Relaxed structures: GeSi11

One point defect at a time was put into GeSi11: Si vacancy (site 5 of 7); Si vacancy (site 6 of 7). The perfect cell has 24 atoms. Its lattice was held, and the atoms relaxed.

A neutral Si vacancy (site 5 of 7) in GeSi11 (Pmm2), 24-atom cell, relaxed in r2SCAN (VASP):
23
Lattice="0 -5.4506 -3.8596 0 -5.4506 3.8596 -11.5845 0 0" pbc="T T T"
Si -9.668 -6.771 -1.93
Si -2.093 -6.711 -1.93
Ge -5.521 -6.648 -1.93
Si -7.688 -5.418 -1.93
Si -0.07 -5.415 -1.93
Si -3.855 -9.582 -0.073
Si -5.756 -8.22 -0.052
Si -7.731 -9.532 -0.023
Si -0.016 -9.528 -0.024
Si -9.664 -8.165 -0.018
Si -1.968 -8.174 -0.04
Si -7.731 -4.081 0.023
Si -0.016 -4.077 0.024
Si -9.664 -2.714 0.018
Si -1.968 -2.724 0.04
Si -3.855 -4.131 0.073
Si -5.756 -2.769 0.052
Ge -5.804 -6.887 1.93
Si -1.92 -6.875 1.93
Si -9.671 -6.83 1.93
Si -7.751 -5.465 1.93
Si -3.837 -5.54 1.93
Si -0.015 -5.471 1.93

A neutral Si vacancy (site 5 of 7) in GeSi11 (Pmm2), 24-atom cell, relaxed in PBEsol (VASP):
23
Lattice="0 -5.4441 -3.8572 0 -5.4441 3.8572 -11.579 0 0" pbc="T T T"
Si -9.67 -6.745 -1.929
Si -2.216 -6.661 -1.929
Ge -5.418 -6.641 -1.929
Si -7.644 -5.42 -1.929
Si -0.119 -5.405 -1.929
Si -3.841 -9.642 0.031
Si -7.713 -9.514 -0.023
Si -0.032 -9.502 -0.027
Si -9.659 -8.15 -0.017
Si -5.719 -8.224 -0.045
Si -1.997 -8.157 -0.045
Si -3.841 -4.198 -0.031
Si -7.713 -4.07 0.023
Si -0.032 -4.058 0.027
Si -5.719 -2.779 0.045
Si -9.659 -2.706 0.017
Si -1.997 -2.713 0.045
Ge -5.788 -6.875 1.929
Si -1.928 -6.863 1.929
Si -9.667 -6.813 1.929
Si -7.739 -5.458 1.929
Si -3.832 -5.502 1.929
Si -0.022 -5.459 1.929

A neutral Si vacancy (site 6 of 7) in GeSi11 (Pmm2), 24-atom cell, spin-polarized, relaxed in r2SCAN (VASP):
{"group": "Amm2", "cell": {"a": 11.584, "b": 7.719, "c": 10.901}, "sites": [["Ge", "4e", 0.5, 0.2475, 0.6258], ["Si", "2a", 0, 0, 0.366], ["Si", "2b", 0.5, 0, 0.2525], ["Si", "2b", 0.5, 0, 0.758], ["Si", "4c", 0.1501, 0, 0.7596], ["Si", "4c", 0.1664, 0, 0.2436], ["Si", "4c", 0.3256, 0, 0.8777], ["Si", "4c", 0.3309, 0, 0.373], ["Si", "4d", 0, 0.2408, 0.4953], ["Si", "8f", 0.162, 0.2444, 0.6247], ["Si", "8f", 0.3293, 0.247, 0.5]]}

A neutral Si vacancy (site 6 of 7) in GeSi11 (Pmm2), 24-atom cell, spin-polarized, relaxed in PBEsol (VASP):
{"group": "Amm2", "cell": {"a": 11.579, "b": 7.714, "c": 10.888}, "sites": [["Ge", "4e", 0.5, 0.2477, 0.6258], ["Si", "2a", 0, 0, 0.3697], ["Si", "2b", 0.5, 0, 0.2538], ["Si", "2b", 0.5, 0, 0.7605], ["Si", "4c", 0.1342, 0, 0.7622], ["Si", "4c", 0.1648, 0, 0.2439], ["Si", "4c", 0.3192, 0, 0.8771], ["Si", "4c", 0.3298, 0, 0.3731], ["Si", "4d", 0, 0.2426, 0.9867], ["Si", "8f", 0.1578, 0.2445, 0.6244], ["Si", "8f", 0.3271, 0.2467, 0.5015]]}
